Relaxed structures: Ru2CoPtAl4

In Ru2CoPtAl4, every Ru atom was replaced by Cu, Rh or Ir. Each began in the structure of Ru2CoPtAl4, and the atoms and the lattice relaxed within its symmetry.

Rh2CoPtAl4 (Cmmm), spin-polarized, relaxed in PBEsol (VASP):
{"group": "Cmmm", "cell": {"a": 5.826, "b": 11.527, "c": 3.096}, "sites": [["Al", "8p", 0.2365, 0.3764, 0], ["Co", "2c", 0, 0.5, 0.5], ["Pt", "2d", 0, 0, 0.5], ["Rh", "4j", 0, 0.2476, 0.5]]}

Ir2CoPtAl4 (Cmmm), spin-polarized, relaxed in PBEsol (VASP):
{"group": "Cmmm", "cell": {"a": 5.922, "b": 11.866, "c": 2.987}, "sites": [["Al", "8p", 0.2351, 0.378, 0], ["Co", "2c", 0, 0.5, 0.5], ["Ir", "4j", 0, 0.2462, 0.5], ["Pt", "2d", 0, 0, 0.5]]}
